Computed properties of Li6NCl3 (P-3m1)

The starting structure is a calculated one from the Alexandria database (agm005257566).

How was it computed?
The geometry is from HSE06 (VASP, 520 eV cutoff) under symmetry constraints. Values from r2SCAN (VASP), the machine-learned potential MACE-MPA-0 and TPSS (VASP) follow a separate relaxation.

Computing times, on virtual CPUs of a shared Intel Xeon server
Method | k-points | One run
HSE06 (VASP) | 6×6×2 | 6.3 min on 8 CPUs
r2SCAN (VASP) | 8×8×2 | 1.9 min on 1 CPU
TPSS (VASP) | 8×8×2 | 1.9 min on 1 CPU
DD-RSH-CAM (VASP) | 5×5×1 | 3.4 min on 1 CPU
HSE06+BSE (VASP) | 9×9×3 | 27 min on 16 CPUs
MACE-MPA-0 | n/a | under 1 s on 1 CPU
One run is the wall time to compute the 10-atom cell from scratch, at fixed geometry with those k-points, plus any analysis of its bands, orbitals and charges, which differs between methods. One run of DD-RSH-CAM (VASP) leaves out the run for its permittivity. Semilocal runs correct the energies, forces and stresses of HSE06 (VASP) for a coarse k-mesh, and a single run's time leaves them out. The time of a method with +BSE in its name includes its semilocal bands and screening, but not the run whose gap it borrows.

Where are the atoms?
The crystal is trigonal (P-3m1). Its primitive cell in POSCAR format:
Li6NCl3
1.0
3.615 0 0
-1.8075 3.1307 0
0 0 12.4621
Li N Cl
6 1 3
Direct
0 0 0.1525
0 0 0.8475
0.3333 0.6667 0.0173
0.6667 0.3333 0.9827
0.3333 0.6667 0.6184
0.6667 0.3333 0.3816
0 0 0
0 0 0.5
0.3333 0.6667 0.2633
0.6667 0.3333 0.7367

What does the calculation predict?
Property | Method and value
Band gap (eV) | HSE06 gives 3.26, r2SCAN gives 2.60, TPSS gives 2.22
Formation energy (eV/atom) | HSE06 gives −1.330, r2SCAN gives −1.459, MACE-MPA-0 gives −1.307, TPSS gives −1.288
Volume per atom (Å³) | HSE06 gives 14.10, r2SCAN gives 14.02, MACE-MPA-0 gives 14.32, TPSS gives 14.31
Bulk modulus (GPa) | MACE-MPA-0 gives 34
Harmonic-mean electron mass (m_e) | r2SCAN gives 0.474
Harmonic-mean hole mass (m_e) | r2SCAN gives 1.23

In HSE06 the gap is indirect; the valence edge is mainly N p; the conduction edge is mainly Li p and Cl s. The hybrid DD-RSH-CAM in the program VASP disagrees on the band gap, giving 4.44 eV. Excitons were added by the Bethe-Salpeter equation (HSE06+BSE, in VASP), on r2SCAN bands moved rigidly to the gap of HSE06. In tests, such excitons' binding energies lay 10 to 90% above those of published calculations. The ions are held still. In a polar crystal their screening weakens the real binding, at times severalfold if it is well under 1 eV. The equation's k-mesh and limited bands can put its refractive index 5% off, or 10% near the absorption edge. HSE06's gap is often 1 to 3 eV too narrow in a wide-gap crystal, and about 1 eV in a thin film, which puts the excitons too low by as much, and an index up to 15% too high. In HSE06+BSE, the lowest direct exciton's binding energy is 0.62 eV, the lowest bright exciton's energy is 2.86 eV and the mean refractive index at 589 nm is 2.04. The binding energy counts from the smallest direct gap, and that exciton is bright.

What is known of its stability?
At 0 K, PBEsol in the program Quantum ESPRESSO finds no imaginary vibration at the zone centre.